Computed properties of CdSnS3 (R32)

The starting structure is that of In2O3 (R-3c), with In replaced by equal parts of Cd and Sn and O replaced by S in one ordered arrangement.

How was it computed?
The geometry is from PBEsol (VASP, 450 eV cutoff) under symmetry constraints. Values from the machine-learned potential SevenNet-0 follow a separate relaxation.

Computing times, on virtual CPUs of a shared server
Method | k-points | One run
PBEsol (VASP) | 6×6×6 | 3.1 min on 1 CPU
SevenNet-0 | n/a | under 1 s on 1 CPU
One run is the wall time to compute the 10-atom cell from scratch, at fixed geometry with those k-points, plus any analysis of its bands, orbitals and charges, which differs between methods.

The density of states is a broadened average over interpolated bands, and can be 20% or more from the value at the Fermi level itself. The orbitals' densities at the program's own Fermi level add up to more than the PBEsol density of states. Two such values in three are over 10% too low, and some by half. The formation energy's elemental references include the S8 molecule. A review of the runs doubts the density of states, as the k-mesh, or the interpolation on it, may be too coarse. A review of the runs doubts the density of states, as the average over energy may be centred away from the program's own Fermi level.

Where are the atoms?
The crystal is trigonal, R32 (No. 155, hexagonal axes), with a = 6.598 Å, c = 17.498 Å. Its sites are S 9e (0, 0.7102, 1/2), 9d (0, 0.3074, 0); Cd 6c (0, 0, 0.1103); Sn 6c (0, 0, 0.3988).

What does the calculation predict?
Formation energy (eV/atom): PBEsol gives −0.428, SevenNet-0 gives −0.385
Volume per atom (Å³): PBEsol gives 21.99, SevenNet-0 gives 22.89
Bulk modulus (GPa): SevenNet-0 gives 67
Density of states at E_F (states/eV per atom): PBEsol gives 0.02
Highest phonon at Γ (cm⁻¹): PBEsol gives 326, SevenNet-0 gives 316

It has no band gap in PBEsol.

What is known of its stability?
At 0 K, PBEsol finds no imaginary vibration at the zone centre.